Relaxed structures: GaAl4P3As2

In GaAl4P3As2, every P atom was replaced by N or Sb. Each began in the structure of GaAl4P3As2, and the atoms and the lattice relaxed within its symmetry.

GaAl4P3As2 (R3m), relaxed in r2SCAN (our DFT code):
{"group": "R3m", "cell": {"a": 3.929, "c": 48.09}, "sites": [["Al", "3a", 0, 0, 0.0021], ["Al", "3a", 0, 0, 0.198], ["Al", "3a", 0, 0, 0.4007], ["Al", "3a", 0, 0, 0.7993], ["As", "3a", 0, 0, 0.549], ["As", "3a", 0, 0, 0.9511], ["Ga", "3a", 0, 0, 0.5999], ["P", "3a", 0, 0, 0.1486], ["P", "3a", 0, 0, 0.3513], ["P", "3a", 0, 0, 0.7499]]}

GaAl4P3As2 (R3m), relaxed in LDA (VASP):
{"group": "R3m", "cell": {"a": 3.902, "c": 47.748}, "sites": [["Al", "3a", 0, 0, 0.0021], ["Al", "3a", 0, 0, 0.198], ["Al", "3a", 0, 0, 0.4007], ["Al", "3a", 0, 0, 0.7993], ["As", "3a", 0, 0, 0.5492], ["As", "3a", 0, 0, 0.951], ["Ga", "3a", 0, 0, 0.5999], ["P", "3a", 0, 0, 0.1485], ["P", "3a", 0, 0, 0.3513], ["P", "3a", 0, 0, 0.7499]]}

GaAl4P3As2 (R3m), relaxed in HSE06 (our DFT code):
{"group": "R3m", "cell": {"a": 3.93, "c": 48.108}, "sites": [["Al", "3a", 0, 0, 0.2007], ["Al", "3a", 0, 0, 0.5993], ["Al", "3a", 0, 0, 0.8022], ["Al", "3a", 0, 0, 0.9977], ["As", "3a", 0, 0, 0.0488], ["As", "3a", 0, 0, 0.4511], ["Ga", "3a", 0, 0, 0.4001], ["P", "3a", 0, 0, 0.2501], ["P", "3a", 0, 0, 0.6486], ["P", "3a", 0, 0, 0.8515]]}

GaAl4N3As2 (R3m), unstable to distortion according to a learned potential, relaxed in PBEsol (our DFT code):
{"group": "R3m", "cell": {"a": 3.135, "c": 51.148}, "sites": [["Al", "3a", 0, 0, 0.023], ["Al", "3a", 0, 0, 0.1704], ["Al", "3a", 0, 0, 0.4057], ["Al", "3a", 0, 0, 0.7882], ["As", "3a", 0, 0, 0.5359], ["As", "3a", 0, 0, 0.9742], ["Ga", "3a", 0, 0, 0.5988], ["N", "3a", 0, 0, 0.1336], ["N", "3a", 0, 0, 0.3687], ["N", "3a", 0, 0, 0.7513]]}

GaAl4N3As2 (R3m), unstable to distortion according to a learned potential, relaxed in HSE06 (our DFT code):
{"group": "R3m", "cell": {"a": 3.171, "c": 52.326}, "sites": [["Al", "3a", 0, 0, 0.0244], ["Al", "3a", 0, 0, 0.1676], ["Al", "3a", 0, 0, 0.4057], ["Al", "3a", 0, 0, 0.7868], ["As", "3a", 0, 0, 0.5305], ["As", "3a", 0, 0, 0.9772], ["Ga", "3a", 0, 0, 0.6056], ["N", "3a", 0, 0, 0.1316], ["N", "3a", 0, 0, 0.3697], ["N", "3a", 0, 0, 0.7508]]}

GaAl4N3As2 (R3m), unstable to distortion according to a learned potential, relaxed in LDA (CP2K):
{"group": "R3m", "cell": {"a": 3.089, "c": 50.978}, "sites": [["Al", "3a", 0, 0, 0.0238], ["Al", "3a", 0, 0, 0.1707], ["Al", "3a", 0, 0, 0.4063], ["Al", "3a", 0, 0, 0.7886], ["As", "3a", 0, 0, 0.5361], ["As", "3a", 0, 0, 0.9753], ["Ga", "3a", 0, 0, 0.5933], ["N", "3a", 0, 0, 0.1341], ["N", "3a", 0, 0, 0.3697], ["N", "3a", 0, 0, 0.7521]]}

GaAl4Sb3As2 (R3m), relaxed in r2SCAN (our DFT code):
{"group": "R3m", "cell": {"a": 4.231, "c": 51.837}, "sites": [["Al", "3a", 0, 0, 0.0049], ["Al", "3a", 0, 0, 0.1985], ["Al", "3a", 0, 0, 0.6017], ["Al", "3a", 0, 0, 0.7951], ["As", "3a", 0, 0, 0.0524], ["As", "3a", 0, 0, 0.4478], ["Ga", "3a", 0, 0, 0.4002], ["Sb", "3a", 0, 0, 0.2498], ["Sb", "3a", 0, 0, 0.653], ["Sb", "3a", 0, 0, 0.8466]]}

GaAl4Sb3As2 (R3m), relaxed in PBEsol (our DFT code):
{"group": "R3m", "cell": {"a": 4.221, "c": 51.706}, "sites": [["Al", "3a", 0, 0, 0.0051], ["Al", "3a", 0, 0, 0.1984], ["Al", "3a", 0, 0, 0.6018], ["Al", "3a", 0, 0, 0.795], ["As", "3a", 0, 0, 0.0526], ["As", "3a", 0, 0, 0.4478], ["Ga", "3a", 0, 0, 0.4], ["Sb", "3a", 0, 0, 0.2498], ["Sb", "3a", 0, 0, 0.6531], ["Sb", "3a", 0, 0, 0.8465]]}

GaAl4Sb3As2 (R3m), relaxed in LDA (VASP):
{"group": "R3m", "cell": {"a": 4.198, "c": 51.446}, "sites": [["Al", "3a", 0, 0, 0.2052], ["Al", "3a", 0, 0, 0.3982], ["Al", "3a", 0, 0, 0.8016], ["Al", "3a", 0, 0, 0.9947], ["As", "3a", 0, 0, 0.5523], ["As", "3a", 0, 0, 0.9473], ["Ga", "3a", 0, 0, 0.6], ["Sb", "3a", 0, 0, 0.1536], ["Sb", "3a", 0, 0, 0.3468], ["Sb", "3a", 0, 0, 0.7502]]}

GaAl4Sb3As2 (R3m), relaxed in HSE06 (our DFT code):
{"group": "R3m", "cell": {"a": 4.229, "c": 51.83}, "sites": [["Al", "3a", 0, 0, 0.2047], ["Al", "3a", 0, 0, 0.3984], ["Al", "3a", 0, 0, 0.8015], ["Al", "3a", 0, 0, 0.9952], ["As", "3a", 0, 0, 0.5521], ["As", "3a", 0, 0, 0.9477], ["Ga", "3a", 0, 0, 0.5999], ["Sb", "3a", 0, 0, 0.1533], ["Sb", "3a", 0, 0, 0.3471], ["Sb", "3a", 0, 0, 0.7502]]}
